Relaxed structures: YSc2Al2N5

Films of YSc2Al2N5 with (100) faces were cut to different thicknesses. Each has the bulk's composition, and bare surfaces. Indices refer to the conventional cell of the ordered crystal (C2/m). The in-plane lattice was held at the bulk's, and all atoms relaxed.

The (100) surface of YSc2Al2N5 (C2/m), 4.6 Å film, relaxed in PBE (VASP):
10
Lattice="3.1131 0 0 0 7.7325 0 0 0 16.8548" pbc="T T F"
N 1.557 0.001 6.732
Sc 0 6.615 7.146
Al 1.557 3.948 7.249
N 0 3.019 7.474
Y 1.557 1.451 8.427
N 1.557 5.317 8.427
N 0 7.615 9.381
Al 1.557 6.686 9.605
Sc 0 4.019 9.709
N 1.557 2.9 10.123

The (100) surface of YSc2Al2N5 (C2/m), 9.2 Å film, relaxed in PBE (VASP):
20
Lattice="3.1131 0 0 0 7.7325 0 0 0 21.447" pbc="T T F"
N 1.557 7.523 6.76
Al 1.557 3.97 7.053
N 0 3.031 7.226
Sc 0 6.55 7.537
Y 1.557 1.353 8.135
N 1.557 5.178 8.45
Sc 0 4.089 9.447
N 0 0.1 9.472
N 1.557 2.704 10.334
Al 1.557 6.792 10.404
Al 0 1.426 11.043
N 0 5.515 11.113
N 1.557 0.386 11.975
Sc 1.557 4.13 12
N 0 3.041 12.997
Y 0 6.865 13.312
Sc 1.557 1.669 13.91
N 1.557 5.187 14.221
Al 0 4.248 14.394
N 0 0.695 14.687

The (100) surface of YSc2Al2N5 (C2/m), 13.8 Å film, relaxed in PBE (VASP):
30
Lattice="3.1131 0 0 0 7.7325 0 0 0 26.0392" pbc="T T F"
N 1.557 7.552 6.741
Al 1.557 4.071 7.151
N 0 3.126 7.281
Sc 0 6.581 7.524
Y 1.557 1.392 8.112
N 1.557 5.27 8.567
N 0 0.101 9.425
Sc 0 4.062 9.537
Al 1.557 6.714 10.226
N 1.557 2.703 10.323
Al 0 1.444 11.02
N 0 5.454 11.122
N 1.557 0.391 11.915
Sc 1.557 4.105 12.172
N 0 2.902 13.02
Y 0 6.768 13.02
Sc 1.557 1.698 13.867
N 1.557 5.412 14.124
N 0 0.349 14.917
Al 0 4.359 15.019
N 1.557 3.1 15.716
Al 1.557 6.822 15.813
Sc 0 1.741 16.502
N 0 5.702 16.614
N 1.557 0.533 17.472
Y 1.557 4.411 17.928
Sc 0 6.955 18.515
N 0 2.677 18.759
Al 1.557 1.732 18.888
N 1.557 5.984 19.298

The (100) surface of YSc2Al2N5 (C2/m), 18.4 Å film, relaxed in PBE (VASP):
40
Lattice="3.1131 0 0 0 7.7325 0 0 0 30.6314" pbc="T T F"
N 1.557 7.518 6.709
Al 1.557 4.049 7.133
N 0 3.103 7.256
Sc 0 6.552 7.5
Y 1.557 1.365 8.067
N 1.557 5.244 8.549
N 0 0.076 9.383
Sc 0 4.037 9.527
Al 1.557 6.671 10.202
N 1.557 2.678 10.319
Al 0 1.379 10.952
N 0 5.449 11.093
N 1.557 0.386 11.878
Sc 1.557 4.089 12.171
Y 0 6.786 13.003
N 0 2.995 13.143
Sc 1.557 1.7 13.963
N 1.557 5.4 14.082
Al 0 4.275 14.847
N 0 0.377 14.902
N 1.557 3.011 15.729
Al 1.557 6.845 15.784
N 0 5.72 16.549
Sc 0 1.688 16.668
N 1.557 0.392 17.489
Y 1.557 4.335 17.628
Sc 0 7.031 18.461
N 0 3.002 18.753
N 1.557 5.671 19.539
Al 1.557 2.009 19.679
N 0 0.71 20.313
Al 0 4.449 20.429
Sc 1.557 7.084 21.104
N 1.557 3.312 21.249
N 0 5.876 22.082
Y 0 2.023 22.564
Sc 1.557 4.568 23.131
N 1.557 0.285 23.376
Al 0 7.071 23.498
N 0 3.602 23.922
